Relaxed structures: ZrTi3O8

In ZrTi3O8, one O atom in 16 (site 3 of 4) was replaced by N or P. All runs used one cell of 24 atoms, in which the atoms and the lattice relaxed.

ZrTi3O8 (P2), relaxed in PBEsol:
{"group": "P2", "cell": {"a": 4.66, "b": 5.539, "c": 4.959, "beta": 91.27}, "sites": [["O", "2e", 0.208, 0.3951, 0.182], ["O", "2e", 0.2389, 0.6165, 0.6793], ["O", "2e", 0.2656, 0.1105, 0.6517], ["O", "2e", 0.2709, 0.8779, 0.1715], ["Ti", "1a", 0, 0.6767, 0], ["Ti", "1b", 0, 0.3245, 0.5], ["Ti", "1d", 0.5, 0.8128, 0.5], ["Zr", "1c", 0.5, 0.186, 0]]}

N substituting for O (site 3 of 4) in ZrTi3O8 (P2), 1 in 16, spin-polarized, relaxed in PBEsol:
24
Lattice="4.5936 -0.013 -4.9284 -4.7245 0.0072 -5.0503 -4.6711 5.5704 -0.0576" pbc="T T T"
O -3.472 3.349 -9.091
O -1.338 2.115 -8.392
Ti -0.105 1.036 -7.474
Ti -2.452 3.754 -7.509
O -3.674 4.951 -6.785
O 1.154 2.108 -6.603
O -3.529 2.157 -6.65
O -1.142 0.694 -5.881
O -6.147 3.414 -5.931
O -1.44 3.377 -5.913
Zr -4.747 4.564 -5.051
Ti -2.406 1.815 -5.014
Ti 2.302 1.807 -4.964
Zr -0.069 4.531 -4.99
O -3.64 0.69 -4.181
O 1.023 0.679 -4.131
O -3.393 3.385 -4.139
N -1.287 2.12 -3.368
O -5.82 4.943 -3.327
O -1.151 4.93 -3.264
Ti -2.355 3.718 -2.557
Ti 0.07 0.977 -2.469
O -3.622 4.945 -1.778
O -1.067 0.695 -0.853

P substituting for O (site 3 of 4) in ZrTi3O8 (P2), 1 in 16, spin-polarized, relaxed in PBEsol:
24
Lattice="4.4599 -0.1773 -4.9708 -4.7197 0.1609 -5.219 -4.7888 5.9354 -0.1145" pbc="T T T"
O -1.53 2.347 -8.695
O -6.189 5.609 -8.429
Ti -0.395 1.21 -7.785
Ti -2.667 3.835 -7.639
O -3.838 5.04 -6.965
O -3.54 2.212 -6.879
O 1.062 2.074 -6.798
O -1.565 3.582 -6.175
O -1.174 0.784 -5.998
O -6.335 3.807 -6.037
Ti -2.44 1.933 -5.31
Ti 2.101 1.783 -5.179
Zr -4.841 4.883 -5.215
Zr -0.503 4.838 -4.914
O -3.682 0.882 -4.287
O 0.991 0.602 -4.207
O -3.47 3.687 -4.246
O 0.718 3.26 -4.087
P -0.8 2.561 -3.547
O -5.93 5.291 -3.464
Ti -2.567 3.941 -2.581
Ti 0.062 0.613 -2.438
O -3.739 5.203 -1.653
O -1.133 0.712 -0.876
